Monoclinic AgVF4 from first principles

The starting structure is that of LiFeF4 (C2/c), with Fe replaced by V, and Li replaced by Ag.

VASP relaxed the atoms and the lattice in PBE+U, with PBE PAW potentials (F, V_pv, Ag), a 520 eV cutoff, Gaussian smearing of 0.05 eV, U = 3.25 eV on V d and 5×5×4 k-points along the computed cell's own vectors. r2SCAN was run once at that geometry, with no U, from the same starting spins. The spins are collinear and spin–orbit coupling is left out, so no moment has an orbital part. An atom's moment is the part within a sphere round it, so the atoms' moments needn't add up to the cell's. In a test, such moments on V to Ni lay typically 0.2 to 0.4 μB from measured ordered moments. In a test, a search of spin orders like the one below ended with antiparallel spins for three in four known antiferromagnets, and with parallel ones for seven in eight ferromagnets.

Computing times, on virtual CPUs of a shared Intel Xeon server
Method | k-points | Work | Runs | Total CPU time
PBE+U (VASP) | 5×5×4 | 1 cell of 12 atoms, relaxed | 5 | 7.4 h
r2SCAN (VASP) | 5×5×4 | 1 cell of 12 atoms, fixed geometry | 1 | 71 min
A total includes any relaxation, mostly from another method's geometry, and further runs for band edges, spin states, other properties or references, whose cells and meshes can differ.

The atoms moved far, or the cell changed much in shape, as it relaxed. So its bonds may not be those of the starting structure. The PBE+U formation energy is against the pure elements, each relaxed by the same method but with no U on V. It includes the fitted corrections of Wang et al. (2021) that the Materials Project uses: −0.462 eV for each F and −1.700 eV for each V. In a test on known compounds, such values lay typically 0.05 eV per atom from measured enthalpies, and over 0.18 in one case of ten. It doesn't show whether the crystal is stable against other compounds.

The crystal is monoclinic (C2/c). Its 12-atom cell in JSON:
{"lattice_angstrom": [[6.3731, -2.6007, -0.2517], [6.3731, 2.6007, -0.2517], [-0.5325, 0.0, 5.6195]], "species": ["F", "F", "F", "F", "F", "F", "F", "F", "V", "V", "Ag", "Ag"], "fractional": [[0.0694, 0.73, 0.5509], [0.2247, 0.3366, 0.2027], [0.73, 0.0694, 0.0509], [0.3366, 0.2247, 0.7027], [0.6634, 0.7753, 0.2973], [0.27, 0.9306, 0.9491], [0.7753, 0.6634, 0.7973], [0.9306, 0.27, 0.4491], [0.5, 0.0, 0.0], [0.0, 0.5, 0.5], [0.7724, 0.2276, 0.75], [0.2276, 0.7724, 0.25]]}

Spin moments in μB, in the same order of atoms:
PBE+U: 0.00 0.00 0.00 0.00 0.00 0.00 0.00 0.00 1.91 1.91 0.00 0.00
r2SCAN: 0.00 0.01 0.00 0.01 0.01 0.00 0.01 0.00 1.87 1.87 0.00 0.00

Net spin moment of the 12-atom cell: PBE+U gives 4.00 μB, r2SCAN gives 4.00 μB
Formation energy: PBE+U gives −2.556 eV/atom
Volume: PBE+U gives 15.47 Å³ per atom

In PBE+U the state given has parallel spins, and a gap at the computed k-points. Its spins started with sizes of 3 μB on V. The crystal was first relaxed from a start with parallel spins, and two other patterns of signs were then tried at that geometry. The first state is the one given. The nearest other had antiparallel spins that cancel, and lay within 1 meV per atom of V of it, above or below. So small a difference leaves the true order open. The relaxation kept the symmetry of the atoms and their starting spins. Any distortions of under 0.02 Å were then averaged out.